Relaxed structures: Zr2IrCo

In Zr2IrCo, a fraction x of the Ir atoms was replaced by Rh. Every composition used one cell of 8 atoms with 2 of these sites, and the atoms and the lattice relaxed.

Zr2IrCo (Cmcm), relaxed in PBEsol (our DFT code):
{"group": "Cmcm", "cell": {"a": 3.318, "b": 19.418, "c": 4.22}, "sites": [["Co", "4c", 0, 0.4454, 0.75], ["Ir", "4c", 0, 0.3338, 0.25], ["Zr", "4c", 0, 0.0574, 0.75], ["Zr", "4c", 0, 0.1934, 0.25]]}

Zr2IrCo (Cmcm), relaxed in BEEF-vdW (VASP):
{"group": "Cmcm", "cell": {"a": 3.356, "b": 19.662, "c": 4.298}, "sites": [["Co", "4c", 0, 0.445, 0.75], ["Ir", "4c", 0, 0.3333, 0.25], ["Zr", "4c", 0, 0.0576, 0.75], ["Zr", "4c", 0, 0.1934, 0.25]]}

Zr2IrCo (Cmcm), relaxed in HSE06 (our DFT code):
{"group": "Cmcm", "cell": {"a": 3.313, "b": 19.605, "c": 4.254}, "sites": [["Co", "4c", 0, 0.4462, 0.75], ["Ir", "4c", 0, 0.3351, 0.25], ["Zr", "4c", 0, 0.058, 0.75], ["Zr", "4c", 0, 0.1945, 0.25]]}

Zr4IrRhCo2 (Amm2), relaxed in BEEF-vdW (VASP):
{"group": "Amm2", "cell": {"a": 4.313, "b": 3.341, "c": 19.581}, "sites": [["Co", "2a", 0, 0, 0.5556], ["Co", "2b", 0.5, 0, 0.4445], ["Ir", "2a", 0, 0, 0.3325], ["Rh", "2b", 0.5, 0, 0.6665], ["Zr", "2a", 0, 0, 0.1928], ["Zr", "2a", 0, 0, 0.9427], ["Zr", "2b", 0.5, 0, 0.0578], ["Zr", "2b", 0.5, 0, 0.8076]]}

Zr4IrRhCo2 (Amm2), relaxed in HSE06 (our DFT code):
{"group": "Amm2", "cell": {"a": 4.259, "b": 3.298, "c": 19.549}, "sites": [["Co", "2a", 0, 0, 0.5541], ["Co", "2b", 0.5, 0, 0.4461], ["Ir", "2b", 0.5, 0, 0.6658], ["Rh", "2a", 0, 0, 0.3353], ["Zr", "2a", 0, 0, 0.1937], ["Zr", "2a", 0, 0, 0.9414], ["Zr", "2b", 0.5, 0, 0.0576], ["Zr", "2b", 0.5, 0, 0.8059]]}

Zr2RhCo (Cmcm), relaxed in PBEsol (our DFT code):
{"group": "Cmcm", "cell": {"a": 3.285, "b": 19.255, "c": 4.241}, "sites": [["Co", "4c", 0, 0.4443, 0.75], ["Rh", "4c", 0, 0.3329, 0.25], ["Zr", "4c", 0, 0.0575, 0.75], ["Zr", "4c", 0, 0.1921, 0.25]]}

Zr2RhCo (Cmcm), relaxed in BEEF-vdW (VASP):
{"group": "Cmcm", "cell": {"a": 3.322, "b": 19.503, "c": 4.333}, "sites": [["Co", "4c", 0, 0.4438, 0.75], ["Rh", "4c", 0, 0.3324, 0.25], ["Zr", "4c", 0, 0.0574, 0.75], ["Zr", "4c", 0, 0.1919, 0.25]]}

Zr2RhCo (Cmcm), relaxed in HSE06 (our DFT code):
{"group": "Cmcm", "cell": {"a": 3.282, "b": 19.495, "c": 4.264}, "sites": [["Co", "4c", 0, 0.4457, 0.75], ["Rh", "4c", 0, 0.3343, 0.25], ["Zr", "4c", 0, 0.0582, 0.75], ["Zr", "4c", 0, 0.1933, 0.25]]}
